Crystal record: MgSc2Ga (P4/mmm)

This crystal was built from MgSc2In (P4/mmm) by replacing In by Ga.

The geometry is from r2SCAN (our DFT code, 500 eV cutoff) under symmetry constraints. Values from PBEsol (our DFT code) follow a separate relaxation.

Computing times, on virtual CPUs of a shared AMD EPYC server
Method | k-points | One run
r2SCAN (our DFT code) | 9×9×9 | 24 s on 1 CPU
PBEsol (our DFT code) | 9×9×9 | 11 s on 1 CPU
LAK (VASP) | 9×9×9 | not given
HSE06 (our DFT code) | 7×7×7 | 46 s on 2 CPUs
One run is the wall time to compute the 4-atom cell from scratch, at fixed geometry with those k-points, plus any analysis of its bands, orbitals and charges, which differs between methods.

The plasma energy is the unscreened one, from the bands' slopes on the Fermi surface, which was sampled on a fine grid of its own, and not on the k-mesh. It is not the plasmon's energy, which is shifted by transitions between bands. Among metals that have been measured, Drude fits to optical data mostly come within 10% of such values for simple and noble metals. They are up to about 40% lower for transition metals and their compounds, and lower still for strongly correlated ones. The mean over directions is a root mean square. The resistivity is only the part that phonons cause in a perfect, ordered crystal, by the Boltzmann equation with harmonic phonons and no thermal expansion. In tests, half of 74 compounds measured 1.1 to 2 times r2SCAN's value, or 1.2 to 2.1 times PBEsol's, in part from their defects. A quarter measured more, carbides often several times as much, and a few about a third less than was computed. The mean over directions is the inverse of the mean conductivity, and is near a polycrystal's value.

Property | r2SCAN | PBEsol
Formation energy (eV/atom) | −0.374 | −0.353
Volume per atom (Å³) | 20.38 | 19.84
Resistivity from phonons at 300 K (mean over directions), in μΩ cm | n/a | 32.6
Drude plasma energy (mean over directions), in eV | 3.61 | 3.57

It has no band gap in r2SCAN, and the states at the Fermi level are mainly Sc d. It has none in HSE06 either.

At 0 K, r2SCAN finds an imaginary vibration in a supercell of 864 atoms, which may only come from too few k-points, though PBEsol finds no imaginary vibration in a supercell of 108 atoms.

The crystal is tetragonal (P4/mmm). Its primitive cell in extended XYZ format, in Å:
4
Lattice="4.5589 0 0 0 4.5589 0 0 0 3.9229" pbc="T T T"
Mg 0 0 0
Sc 0 2.279 1.961
Sc 2.279 0 1.961
Ga 2.279 2.279 0